Crystal record: In2SiSTe2 (I4mm)

In2SiSTe2 was modelled from In2GeSTe2 (I4mm; itself made from InTe by substitution) by replacing Ge by Si.

Method
PBEsol: plane-wave DFT (VASP), gave the structure
PET-OMat-S: machine-learned potential, relaxed for itself

Computing times, on virtual CPUs of a shared AMD EPYC server
Method | k-points | One run
PBEsol (VASP) | 9×9×9 | 3 min on 1 CPU
OFR2 (VASP) | 9×9×9 | 4.9 min on 2 CPUs
PET-OMat-S | n/a | under 1 s on 1 CPU
One run is the wall time to compute the 6-atom cell from scratch, at fixed geometry with those k-points, plus any analysis of its bands, orbitals and charges, which differs between methods.

The formation energy's elemental references include the S8 molecule. The density of states is a broadened average over interpolated bands, and can be 20% or more from the value at the Fermi level itself.

Structure
The crystal is tetragonal (I4mm). Its primitive cell in fractional coordinates:
a, b, c = 4.079, 4.079, 10.275 Å; α, β, γ = 101.45°, 78.55°, 90°
S 0.1342 0.8658 0.7317
Si 0.0231 0.9769 0.9539
In 0.6605 0.3395 0.679
In 0.3561 0.6439 0.2877
Te 0.8231 0.1769 0.3538
Te 0.503 0.497 0.9939

Properties
Property | Method and value
Formation energy (eV/atom) | PBEsol gives −0.161, PET-OMat-S gives −0.180
Volume per atom (Å³) | PBEsol gives 27.35, PET-OMat-S gives 28.70
Density of states at E_F (states/eV per atom) | PBEsol gives 0.48

It has no band gap in PBEsol. With 12×12×12 k-points in place of 9×9×9, PBEsol gives a density of states at E_F of 0.55 states/eV per atom. r2SCAN in the program VASP has no result, as it relaxes the parent to another structure.

Stability
At 0 K, PET-OMat-S finds a vibration that is very soft or unstable.